Relaxed structures: WMoS4

In WMoS4, one S atom in 16 (next to 1 Mo and 2 W) was replaced by N or P. All runs used one cell of 24 atoms, in which the atoms and the lattice relaxed.

N substituting for S (next to 1 Mo and 2 W) in WMoS4 (Pmma), 1 in 16, relaxed in r2SCAN+D3(BJ) (VASP):
24
Lattice="0 6.3173 0 0.0009 -3.1586 -5.4689 -12.2823 0 0.0022" pbc="T T T"
S -1.428 -1.579 -4.552
Mo -9.212 -1.579 -4.55
N -4.127 -1.579 -4.547
Mo -9.203 1.579 -4.55
S -4.678 1.579 -4.546
S -1.599 1.579 -4.549
W -3.127 -0.076 -3.685
W -3.127 3.235 -3.685
S -10.766 0.004 -3.64
S -7.646 -0.005 -3.644
S -10.766 3.155 -3.64
S -7.646 3.164 -3.644
W -9.204 0 -1.826
S -4.681 0.008 -1.834
S -1.596 0.01 -1.83
S -1.596 3.149 -1.83
W -9.204 3.159 -1.826
S -4.681 3.151 -1.834
S -10.765 1.579 -0.916
S -7.648 1.579 -0.905
S -10.765 4.738 -0.912
S -7.647 4.738 -0.911
Mo -3.142 4.738 -0.919
Mo -3.122 1.579 -0.826

N substituting for S (next to 1 Mo and 2 W) in WMoS4 (Pmma), 1 in 16, relaxed in rev-vdW-DF2 (VASP):
24
Lattice="0 6.3173 0 0.0015 -3.1586 -5.4689 -12.2814 0 0.0035" pbc="T T T"
S -1.416 -1.579 -4.554
S -1.581 1.579 -4.55
Mo -9.212 -1.579 -4.549
N -4.135 -1.579 -4.549
Mo -9.202 1.579 -4.549
S -4.693 1.579 -4.548
W -3.127 -0.072 -3.684
W -3.127 3.231 -3.684
S -10.781 0.004 -3.64
S -7.63 -0.006 -3.645
S -10.781 3.154 -3.64
S -7.63 3.164 -3.645
W -9.203 0 -1.825
S -4.695 0.007 -1.832
S -1.58 0.009 -1.828
S -1.58 3.149 -1.828
W -9.203 3.158 -1.825
S -4.695 3.151 -1.832
S -10.781 1.579 -0.914
S -7.631 1.579 -0.901
S -10.781 4.738 -0.909
S -7.63 4.738 -0.908
Mo -3.141 4.738 -0.918
Mo -3.123 1.579 -0.83

N substituting for S (next to 1 Mo and 2 W) in WMoS4 (Pmma), 1 in 16, relaxed in optB88-vdW (CP2K):
24
Lattice="0 6.3775 0 -0.0005 -3.1888 -5.5223 -12.4247 0 -0.0011" pbc="T T T"
Mo -9.322 -1.594 -4.597
N -4.161 -1.594 -4.576
S -1.44 -1.594 -4.593
Mo -9.313 1.594 -4.596
S -4.732 1.594 -4.586
S -1.62 1.594 -4.589
W -3.165 -0.081 -3.722
S -10.898 0.004 -3.672
S -7.732 -0.005 -3.677
S -10.898 3.185 -3.672
S -7.732 3.194 -3.677
W -3.165 3.27 -3.722
S -4.74 0.007 -1.857
S -1.611 0.009 -1.856
S -4.74 3.182 -1.857
S -1.611 3.179 -1.856
W -9.313 0 -1.848
W -9.313 3.189 -1.848
S -10.892 1.594 -0.933
S -7.738 1.594 -0.924
S -10.892 4.783 -0.929
S -7.738 4.783 -0.929
Mo -3.178 4.783 -0.93
Mo -3.157 1.594 -0.835

P substituting for S (next to 1 Mo and 2 W) in WMoS4 (Pmma), 1 in 16, relaxed in r2SCAN+D3(BJ) (VASP):
24
Lattice="0 6.3682 0 -0.0012 -3.1841 -5.5124 -12.1655 0 -0.0027" pbc="T T T"
Mo -9.106 -1.592 -4.591
P -4.623 -1.592 -4.594
S -1.514 -1.592 -4.592
Mo -9.098 1.592 -4.59
S -4.605 1.592 -4.584
S -1.522 1.592 -4.607
S -10.655 0.002 -3.674
S -7.55 -0.007 -3.679
W -3.066 -0.005 -3.672
S -10.655 3.182 -3.674
S -7.55 3.191 -3.679
W -3.066 3.189 -3.672
W -9.098 0.001 -1.847
S -4.608 0.004 -1.841
S -1.518 -0.015 -1.832
W -9.098 3.183 -1.847
S -4.608 3.181 -1.841
S -1.518 3.199 -1.832
S -10.652 1.592 -0.927
S -7.552 1.592 -0.917
Mo -3.064 1.592 -0.918
S -10.648 4.776 -0.924
S -7.553 4.776 -0.925
Mo -3.074 4.776 -0.921

P substituting for S (next to 1 Mo and 2 W) in WMoS4 (Pmma), 1 in 16, relaxed in rev-vdW-DF2 (VASP):
24
Lattice="0 6.3669 0 -0.0012 -3.1835 -5.5114 -12.1592 0 -0.0027" pbc="T T T"
Mo -9.098 -1.592 -4.591
P -4.648 -1.592 -4.594
S -1.502 -1.592 -4.592
Mo -9.089 1.592 -4.59
S -4.623 1.592 -4.585
S -1.506 1.592 -4.607
S -10.662 0.003 -3.675
S -7.526 -0.008 -3.681
W -3.068 -0.003 -3.671
S -10.662 3.181 -3.675
S -7.526 3.191 -3.681
W -3.068 3.187 -3.671
W -9.089 0.001 -1.846
S -4.624 0.004 -1.839
S -1.503 -0.014 -1.83
W -9.089 3.182 -1.846
S -4.624 3.18 -1.839
S -1.503 3.198 -1.83
S -10.661 1.592 -0.926
S -7.527 1.592 -0.915
Mo -3.066 1.592 -0.919
S -10.656 4.775 -0.922
S -7.528 4.775 -0.923
Mo -3.076 4.775 -0.921

P substituting for S (next to 1 Mo and 2 W) in WMoS4 (Pmma), 1 in 16, relaxed in optB88-vdW (CP2K):
24
Lattice="0 6.4339 0 -0.0021 -3.2169 -5.5688 -12.3227 0 -0.0047" pbc="T T T"
Mo -9.229 -1.608 -4.639
P -4.675 -1.608 -4.636
S -1.531 -1.608 -4.634
Mo -9.221 1.608 -4.638
S -4.659 1.608 -4.626
S -1.539 1.608 -4.648
S -10.8 0.002 -3.706
S -7.651 -0.006 -3.712
W -3.101 -0.005 -3.709
S -10.8 3.215 -3.706
S -7.651 3.223 -3.712
W -3.101 3.221 -3.709
W -9.221 0.001 -1.868
S -4.665 0.003 -1.866
S -1.531 -0.014 -1.857
W -9.221 3.216 -1.868
S -4.665 3.214 -1.866
S -1.531 3.231 -1.857
S -10.793 1.608 -0.943
S -7.657 1.608 -0.936
Mo -3.099 1.608 -0.929
S -10.789 4.825 -0.941
S -7.657 4.825 -0.942
Mo -3.109 4.825 -0.932
